Relaxed structures: YSc5N6

In YSc5N6, every Sc atom was replaced by Al, Ga or In. Each began in the structure of YSc5N6, and the atoms and the lattice relaxed within its symmetry.

YAl5N6 (C2/m), relaxed in PBE (VASP):
{"group": "C2/m", "cell": {"a": 13.069, "b": 3.008, "c": 6.042, "beta": 103.46}, "sites": [["Al", "2c", 0, 0, 0.5], ["Al", "4i", 0.1698, 0.5, 0.8239], ["Al", "4i", 0.1724, 0.5, 0.3422], ["N", "4i", 0.0039, 0.5, 0.7216], ["N", "4i", 0.1689, 0, 0.5788], ["N", "4i", 0.1779, 0, 0.0952], ["Y", "2a", 0, 0, 0]]}

YIn5N6 (C2/m), held on the lattice of YSc5N6, relaxed in PBE (VASP):
{"group": "C2/m", "cell": {"a": 14.143, "b": 3.245, "c": 6.496, "beta": 103.26}, "sites": [["In", "2c", 0, 0, 0.5], ["In", "4i", 0.1674, 0.5, 0.3354], ["In", "4i", 0.1678, 0.5, 0.8322], ["N", "4i", 0.0006, 0.5, 0.7455], ["N", "4i", 0.1672, 0, 0.5824], ["N", "4i", 0.1698, 0, 0.0863], ["Y", "2a", 0, 0, 0]]}
